Relaxed structures: Mg3SnS4

In Mg3SnS4, every S atom was replaced by Se or Te. Each began in the structure of Mg3SnS4, and the atoms and the lattice relaxed within its symmetry.

Mg3SnS4 (P4/mmm), relaxed in HSE12s (our DFT code):
{"group": "P4/mmm", "cell": {"a": 3.828, "c": 10.657}, "sites": [["Mg", "1a", 0, 0, 0], ["Mg", "2h", 0.5, 0.5, 0.2397], ["S", "1c", 0.5, 0.5, 0], ["S", "1d", 0.5, 0.5, 0.5], ["S", "2g", 0, 0, 0.2365], ["Sn", "1b", 0, 0, 0.5]]}

Mg3SnS4 (P4/mmm), relaxed in vdW-DF (SIESTA):
{"group": "P4/mmm", "cell": {"a": 3.936, "c": 10.933}, "sites": [["Mg", "1a", 0, 0, 0], ["Mg", "2h", 0.5, 0.5, 0.2386], ["S", "1c", 0.5, 0.5, 0], ["S", "1d", 0.5, 0.5, 0.5], ["S", "2g", 0, 0, 0.2347], ["Sn", "1b", 0, 0, 0.5]]}

Mg3SnSe4 (P4/mmm), relaxed in r2SCAN (our DFT code):
{"group": "P4/mmm", "cell": {"a": 4.013, "c": 11.195}, "sites": [["Mg", "1a", 0, 0, 0], ["Mg", "2h", 0.5, 0.5, 0.2418], ["Se", "1c", 0.5, 0.5, 0], ["Se", "1d", 0.5, 0.5, 0.5], ["Se", "2g", 0, 0, 0.2383], ["Sn", "1b", 0, 0, 0.5]]}

Mg3SnSe4 (P4/mmm), relaxed in PBEsol (our DFT code):
{"group": "P4/mmm", "cell": {"a": 3.983, "c": 11.144}, "sites": [["Mg", "1a", 0, 0, 0], ["Mg", "2h", 0.5, 0.5, 0.2429], ["Se", "1c", 0.5, 0.5, 0], ["Se", "1d", 0.5, 0.5, 0.5], ["Se", "2g", 0, 0, 0.2395], ["Sn", "1b", 0, 0, 0.5]]}

Mg3SnSe4 (P4/mmm), relaxed in HSE06 (our DFT code):
{"group": "P4/mmm", "cell": {"a": 4.01, "c": 11.177}, "sites": [["Mg", "1a", 0, 0, 0], ["Mg", "2h", 0.5, 0.5, 0.2418], ["Se", "1c", 0.5, 0.5, 0], ["Se", "1d", 0.5, 0.5, 0.5], ["Se", "2g", 0, 0, 0.2383], ["Sn", "1b", 0, 0, 0.5]]}

Mg3SnSe4 (P4/mmm), relaxed in vdW-DF (SIESTA):
{"group": "P4/mmm", "cell": {"a": 4.126, "c": 11.497}, "sites": [["Mg", "1a", 0, 0, 0], ["Mg", "2h", 0.5, 0.5, 0.2404], ["Se", "1c", 0.5, 0.5, 0], ["Se", "1d", 0.5, 0.5, 0.5], ["Se", "2g", 0, 0, 0.2364], ["Sn", "1b", 0, 0, 0.5]]}

Mg3SnTe4 (P4/mmm), relaxed in r2SCAN (our DFT code):
{"group": "P4/mmm", "cell": {"a": 4.308, "c": 12.077}, "sites": [["Mg", "1a", 0, 0, 0], ["Mg", "2h", 0.5, 0.5, 0.2447], ["Sn", "1b", 0, 0, 0.5], ["Te", "1c", 0.5, 0.5, 0], ["Te", "1d", 0.5, 0.5, 0.5], ["Te", "2g", 0, 0, 0.2422]]}

Mg3SnTe4 (P4/mmm), relaxed in PBEsol (our DFT code):
{"group": "P4/mmm", "cell": {"a": 4.268, "c": 11.981}, "sites": [["Mg", "1a", 0, 0, 0], ["Mg", "2h", 0.5, 0.5, 0.2456], ["Sn", "1b", 0, 0, 0.5], ["Te", "1c", 0.5, 0.5, 0], ["Te", "1d", 0.5, 0.5, 0.5], ["Te", "2g", 0, 0, 0.2429]]}

Mg3SnTe4 (P4/mmm), relaxed in HSE12s (our DFT code):
{"group": "P4/mmm", "cell": {"a": 4.294, "c": 12.034}, "sites": [["Mg", "1a", 0, 0, 0], ["Mg", "2h", 0.5, 0.5, 0.2448], ["Sn", "1b", 0, 0, 0.5], ["Te", "1c", 0.5, 0.5, 0], ["Te", "1d", 0.5, 0.5, 0.5], ["Te", "2g", 0, 0, 0.2423]]}

Mg3SnTe4 (P4/mmm), relaxed in HSE06 (our DFT code):
{"group": "P4/mmm", "cell": {"a": 4.295, "c": 12.036}, "sites": [["Mg", "1a", 0, 0, 0], ["Mg", "2h", 0.5, 0.5, 0.2448], ["Sn", "1b", 0, 0, 0.5], ["Te", "1c", 0.5, 0.5, 0], ["Te", "1d", 0.5, 0.5, 0.5], ["Te", "2g", 0, 0, 0.2422]]}

Mg3SnTe4 (P4/mmm), relaxed in vdW-DF (SIESTA):
{"group": "P4/mmm", "cell": {"a": 4.422, "c": 12.379}, "sites": [["Mg", "1a", 0, 0, 0], ["Mg", "2h", 0.5, 0.5, 0.2446], ["Sn", "1b", 0, 0, 0.5], ["Te", "1c", 0.5, 0.5, 0], ["Te", "1d", 0.5, 0.5, 0.5], ["Te", "2g", 0, 0, 0.2408]]}

Mg3SnSe4 (P4/mmm), held on the lattice of Mg3SnS4, relaxed in r2SCAN (our DFT code):
{"group": "P4/mmm", "cell": {"a": 3.837, "c": 10.688}, "sites": [["Mg", "1a", 0, 0, 0], ["Mg", "2h", 0.5, 0.5, 0.2445], ["Se", "1c", 0.5, 0.5, 0], ["Se", "1d", 0.5, 0.5, 0.5], ["Se", "2g", 0, 0, 0.2395], ["Sn", "1b", 0, 0, 0.5]]}

Mg3SnSe4 (P4/mmm), held on the lattice of Mg3SnS4, relaxed in PBEsol (our DFT code):
{"group": "P4/mmm", "cell": {"a": 3.81, "c": 10.632}, "sites": [["Mg", "1a", 0, 0, 0], ["Mg", "2h", 0.5, 0.5, 0.2452], ["Se", "1c", 0.5, 0.5, 0], ["Se", "1d", 0.5, 0.5, 0.5], ["Se", "2g", 0, 0, 0.24], ["Sn", "1b", 0, 0, 0.5]]}

Mg3SnSe4 (P4/mmm), held on the lattice of Mg3SnS4, relaxed in HSE06 (our DFT code):
{"group": "P4/mmm", "cell": {"a": 3.835, "c": 10.671}, "sites": [["Mg", "1a", 0, 0, 0], ["Mg", "2h", 0.5, 0.5, 0.2446], ["Se", "1c", 0.5, 0.5, 0], ["Se", "1d", 0.5, 0.5, 0.5], ["Se", "2g", 0, 0, 0.2395], ["Sn", "1b", 0, 0, 0.5]]}

Mg3SnSe4 (P4/mmm), held on the lattice of Mg3SnS4, relaxed in vdW-DF (SIESTA):
{"group": "P4/mmm", "cell": {"a": 3.936, "c": 10.934}, "sites": [["Mg", "1a", 0, 0, 0], ["Mg", "2h", 0.5, 0.5, 0.2439], ["Se", "1c", 0.5, 0.5, 0], ["Se", "1d", 0.5, 0.5, 0.5], ["Se", "2g", 0, 0, 0.238], ["Sn", "1b", 0, 0, 0.5]]}
